Relaxed structures: ScPd9Ag2

One point defect at a time was put into ScPd9Ag2: Ag-on-Pd antisite (site 1 of 4); Sc-on-Pd antisite (site 3 of 4); Ag vacancy. The perfect cell has 24 atoms. Its lattice was held, and the atoms relaxed.

A neutral Ag-on-Pd antisite (site 1 of 4) in ScPd9Ag2 (P4/mmm), 24-atom cell, relaxed in r2SCAN:
{"group": "I4/mmm", "cell": {"a": 5.607, "c": 23.718}, "sites": [["Ag", "2a", 0, 0, 0], ["Ag", "8g", 0, 0.5, 0.1674], ["Pd", "2b", 0, 0, 0.5], ["Pd", "4e", 0, 0, 0.1659], ["Pd", "4e", 0, 0, 0.3337], ["Pd", "8f", 0.25, 0.25, 0.25], ["Pd", "16m", 0.2496, 0.2496, 0.4173], ["Sc", "4c", 0, 0.5, 0]]}

A neutral Ag-on-Pd antisite (site 1 of 4) in ScPd9Ag2 (P4/mmm), 24-atom cell, relaxed in PBEsol:
{"group": "I4/mmm", "cell": {"a": 5.556, "c": 23.514}, "sites": [["Ag", "2a", 0, 0, 0], ["Ag", "8g", 0, 0.5, 0.1674], ["Pd", "2b", 0, 0, 0.5], ["Pd", "4e", 0, 0, 0.1663], ["Pd", "4e", 0, 0, 0.3333], ["Pd", "8f", 0.25, 0.25, 0.25], ["Pd", "16m", 0.2496, 0.2496, 0.4169], ["Sc", "4c", 0, 0.5, 0]]}

A neutral Sc-on-Pd antisite (site 3 of 4) in ScPd9Ag2 (P4/mmm), 24-atom cell, relaxed in r2SCAN:
{"group": "I4mm", "cell": {"a": 5.607, "c": 23.718}, "sites": [["Ag", "4b", 0, 0.5, 0.1668], ["Ag", "4b", 0, 0.5, 0.3323], ["Pd", "2a", 0, 0, 0.0016], ["Pd", "2a", 0, 0, 0.333], ["Pd", "2a", 0, 0, 0.4994], ["Pd", "2a", 0, 0, 0.6659], ["Pd", "2a", 0, 0, 0.8346], ["Pd", "8c", 0.2497, 0.2497, 0.2487], ["Pd", "8c", 0.2497, 0.2497, 0.9174], ["Pd", "8c", 0.2498, 0.2498, 0.5838], ["Sc", "2a", 0, 0, 0.17], ["Sc", "4b", 0, 0.5, 0.4989]]}

A neutral Sc-on-Pd antisite (site 3 of 4) in ScPd9Ag2 (P4/mmm), 24-atom cell, relaxed in PBEsol:
{"group": "I4mm", "cell": {"a": 5.556, "c": 23.514}, "sites": [["Ag", "4b", 0, 0.5, 0.167], ["Ag", "4b", 0, 0.5, 0.3324], ["Pd", "2a", 0, 0, 0.0014], ["Pd", "2a", 0, 0, 0.333], ["Pd", "2a", 0, 0, 0.499], ["Pd", "2a", 0, 0, 0.6664], ["Pd", "2a", 0, 0, 0.8343], ["Pd", "8c", 0.2492, 0.2492, 0.5838], ["Pd", "8c", 0.2496, 0.2496, 0.917], ["Pd", "8c", 0.2497, 0.2497, 0.2492], ["Sc", "2a", 0, 0, 0.1692], ["Sc", "4b", 0, 0.5, 0.499]]}

A neutral Ag vacancy in ScPd9Ag2 (P4/mmm), 24-atom cell, relaxed in r2SCAN:
{"group": "I4mm", "cell": {"a": 5.607, "c": 23.718}, "sites": [["Ag", "2a", 0, 0, 0.3319], ["Ag", "2a", 0, 0, 0.6672], ["Ag", "2a", 0, 0, 0.8305], ["Pd", "4b", 0, 0.5, 0.0014], ["Pd", "4b", 0, 0.5, 0.166], ["Pd", "4b", 0, 0.5, 0.3323], ["Pd", "8c", 0.2452, 0.2452, 0.247], ["Pd", "8c", 0.246, 0.246, 0.0855], ["Pd", "8c", 0.2496, 0.2496, 0.4173], ["Sc", "2a", 0, 0, 0.0002], ["Sc", "2a", 0, 0, 0.5039]]}

A neutral Ag vacancy in ScPd9Ag2 (P4/mmm), 24-atom cell, relaxed in PBEsol:
{"group": "I4mm", "cell": {"a": 5.556, "c": 23.514}, "sites": [["Ag", "2a", 0, 0, 0.3318], ["Ag", "2a", 0, 0, 0.6673], ["Ag", "2a", 0, 0, 0.8306], ["Pd", "4b", 0, 0.5, 0.0013], ["Pd", "4b", 0, 0.5, 0.1664], ["Pd", "4b", 0, 0.5, 0.3321], ["Pd", "8c", 0.2455, 0.2455, 0.2472], ["Pd", "8c", 0.246, 0.246, 0.0858], ["Pd", "8c", 0.2496, 0.2496, 0.4169], ["Sc", "2a", 0, 0, 0.0003], ["Sc", "2a", 0, 0, 0.5038]]}
